Relaxed structures: Pt11In5

One point defect at a time was put into Pt11In5: Pt-on-In antisite (next to 12 Pt); Pt vacancy (site 6 of 7). The perfect cell has 32 atoms. Its lattice was held, and the atoms relaxed.

A neutral Pt-on-In antisite (next to 12 Pt) in Pt11In5 (P2/m), 32-atom cell, relaxed in r2SCAN:
32
Lattice="-5.6931 -4.0763 -0.0011 5.6931 -4.0763 0.0011 -0.3958 -4.0763 11.3912" pbc="T T T"
Pt 0.016 -8.136 0.009
Pt -2.852 -4.059 0.021
Pt 0.016 -4.093 0.009
Pt 2.841 -4.094 0.022
Pt -1.444 -6.114 1.363
Pt 1.417 -6.114 1.435
Pt -1.462 -2.038 1.366
In 1.417 -2.038 1.449
Pt 0.007 -8.132 2.792
Pt 0.007 -4.097 2.792
Pt 2.812 -4.108 2.867
Pt -2.881 -4.045 2.866
In -1.388 -6.114 4.093
In 4.361 -6.114 4.096
Pt 1.396 -6.114 4.331
Pt -4.275 -6.114 4.379
Pt -0.209 -8.148 5.684
In 2.648 -8.14 5.691
Pt -0.209 -4.081 5.684
In 2.648 -4.089 5.691
Pt -1.806 -6.114 7.036
Pt 3.892 -6.114 7.036
In -4.733 -6.114 7.296
In 0.956 -6.114 7.271
Pt -3.229 -8.153 8.512
Pt 2.464 -8.152 8.513
Pt -0.408 -8.152 8.588
Pt -0.408 -4.077 8.588
In -1.813 -10.191 9.96
Pt 1.079 -10.191 10.045
In -1.789 -6.114 9.962
Pt 1.08 -6.114 10.029

A neutral Pt-on-In antisite (next to 12 Pt) in Pt11In5 (P2/m), 32-atom cell, relaxed in PBEsol:
32
Lattice="-5.6627 -4.0521 -0.0067 5.6627 -4.0521 0.0067 -0.3824 -4.0521 11.3325" pbc="T T T"
Pt 0.017 -8.085 0.012
Pt 0.017 -4.071 0.012
Pt 2.826 -4.073 0.026
Pt -2.837 -4.031 0.019
Pt -1.427 -6.078 1.358
Pt 1.41 -6.078 1.425
Pt -1.452 -2.026 1.362
In 1.41 -2.026 1.442
Pt 0.007 -8.081 2.78
Pt 0.007 -4.075 2.78
Pt 2.797 -4.086 2.842
Pt -2.866 -4.018 2.836
In -1.391 -6.078 4.082
In 4.327 -6.078 4.091
Pt -4.257 -6.078 4.335
Pt 1.386 -6.078 4.291
Pt -0.202 -8.098 5.654
In 2.637 -8.092 5.665
Pt -0.202 -4.058 5.654
In 2.637 -4.064 5.665
Pt -1.782 -6.078 7.01
Pt 3.884 -6.078 7.017
In -4.688 -6.078 7.242
In 0.972 -6.078 7.227
Pt -3.2 -8.104 8.477
Pt -0.391 -8.105 8.541
Pt 2.463 -8.105 8.484
Pt -0.391 -4.051 8.541
In -1.794 -10.13 9.908
In -1.768 -6.078 9.91
Pt 1.077 -10.13 9.993
Pt 1.079 -6.078 9.979

A neutral Pt vacancy (site 6 of 7) in Pt11In5 (P2/m), 32-atom cell, relaxed in r2SCAN:
31
Lattice="-5.6931 -4.0763 -0.0011 5.6931 -4.0763 0.0011 -0.3958 -4.0763 11.3912" pbc="T T T"
In 1.398 -2.038 1.235
Pt -1.541 -6.114 1.382
In 1.421 -6.114 1.442
Pt -1.395 -2.038 1.384
Pt 0.03 -8.151 2.798
Pt 0.03 -4.078 2.798
Pt -2.856 -4.073 2.861
Pt 2.837 -4.079 2.862
In -1.344 -6.114 4.11
In 4.348 -6.114 4.126
Pt -4.272 -6.114 4.312
Pt 1.422 -6.114 4.333
In 2.625 -8.151 5.704
Pt -0.178 -8.138 5.702
Pt -0.178 -4.091 5.702
In 2.625 -4.078 5.704
Pt -1.712 -6.114 6.988
Pt 3.826 -6.114 7.015
In -4.753 -6.114 7.249
In 1.001 -6.114 7.634
Pt 2.477 -8.232 8.538
Pt -3.216 -8.073 8.537
Pt -0.424 -8.198 8.595
Pt -0.424 -4.031 8.595
In -1.977 -10.191 9.957
Pt 1.044 -10.191 10.022
In -1.679 -6.114 9.974
Pt -0.402 -12.191 11.373
Pt -0.402 -8.191 11.373
Pt 2.434 -8.171 11.359
Pt -3.259 -8.134 11.358

A neutral Pt vacancy (site 6 of 7) in Pt11In5 (P2/m), 32-atom cell, relaxed in PBEsol:
31
Lattice="-5.6627 -4.0521 -0.0067 5.6627 -4.0521 0.0067 -0.3824 -4.0521 11.3325" pbc="T T T"
In 1.39 -2.026 1.223
Pt -1.522 -6.078 1.377
In 1.409 -6.078 1.439
Pt -1.39 -2.026 1.379
Pt 0.023 -8.106 2.788
Pt -2.846 -4.053 2.834
Pt 2.817 -4.051 2.841
Pt 0.023 -4.05 2.788
In -1.349 -6.078 4.097
In 4.312 -6.078 4.119
Pt -4.256 -6.078 4.269
Pt 1.409 -6.078 4.305
Pt -0.172 -8.085 5.675
In 2.618 -8.103 5.678
Pt -0.172 -4.071 5.675
In 2.618 -4.054 5.678
Pt -1.692 -6.078 6.97
Pt 3.825 -6.078 6.995
In -4.702 -6.078 7.192
In 1.016 -6.078 7.576
Pt -0.404 -8.157 8.547
Pt 2.481 -8.191 8.505
Pt -3.182 -8.017 8.498
Pt -0.404 -3.999 8.547
In -1.964 -10.13 9.904
In -1.64 -6.078 9.922
Pt 1.048 -10.13 9.967
Pt -0.392 -12.109 11.316
Pt -0.392 -8.152 11.316
Pt -3.228 -8.075 11.3
Pt 2.434 -8.133 11.307
